Relaxed structures: NiS2

In NiS2, one S atom in 16 was replaced by P, Cl or Se. All runs used one cell of 24 atoms, in which the atoms and the lattice relaxed.

P substituting for S in NiS2 (Pa-3), 1 in 16, relaxed in PBEsol (VASP):
{"group": "R3", "cell": {"a": 7.788, "c": 19.151}, "sites": [["Ni", "3a", 0, 0, 0.0001], ["Ni", "3a", 0, 0, 0.4997], ["Ni", "9b", 0.0001, 0.5001, 0], ["Ni", "9b", 0.1678, 0.3365, 0.8339], ["P", "3a", 0, 0, 0.1937], ["S", "3a", 0, 0, 0.3055], ["S", "3a", 0, 0, 0.695], ["S", "3a", 0, 0, 0.8039], ["S", "9b", 0.02, 0.2606, 0.565], ["S", "9b", 0.0211, 0.2602, 0.0653], ["S", "9b", 0.0928, 0.6874, 0.1018], ["S", "9b", 0.0929, 0.6873, 0.6013]]}

Cl substituting for S in NiS2 (Pa-3), 1 in 16, relaxed in PBEsol (VASP):
{"group": "R3", "cell": {"a": 7.767, "c": 19.413}, "sites": [["Cl", "3a", 0, 0, 0.1825], ["Ni", "3a", 0, 0, 0.5012], ["Ni", "3a", 0, 0, 0.9989], ["Ni", "9b", 0.0093, 0.5042, 0.4982], ["Ni", "9b", 0.1674, 0.3358, 0.3341], ["S", "3a", 0, 0, 0.3267], ["S", "3a", 0, 0, 0.6945], ["S", "3a", 0, 0, 0.8042], ["S", "9b", 0.0201, 0.2607, 0.0642], ["S", "9b", 0.0211, 0.2617, 0.565], ["S", "9b", 0.0904, 0.6848, 0.6006], ["S", "9b", 0.0929, 0.6864, 0.1019]]}

Se substituting for S in NiS2 (Pa-3), 1 in 16, relaxed in PBEsol (VASP):
{"group": "R3", "cell": {"a": 7.832, "c": 19.227}, "sites": [["Ni", "3a", 0, 0, 0.0001], ["Ni", "3a", 0, 0, 0.5004], ["Ni", "9b", 0.0098, 0.5042, 0.4993], ["Ni", "9b", 0.1667, 0.8328, 0.3338], ["S", "3a", 0, 0, 0.3096], ["S", "3a", 0, 0, 0.6941], ["S", "3a", 0, 0, 0.8032], ["S", "9b", 0.0219, 0.2613, 0.065], ["S", "9b", 0.0224, 0.2613, 0.5653], ["S", "9b", 0.0941, 0.6879, 0.1016], ["S", "9b", 0.0942, 0.688, 0.6016], ["Se", "3a", 0, 0, 0.1923]]}
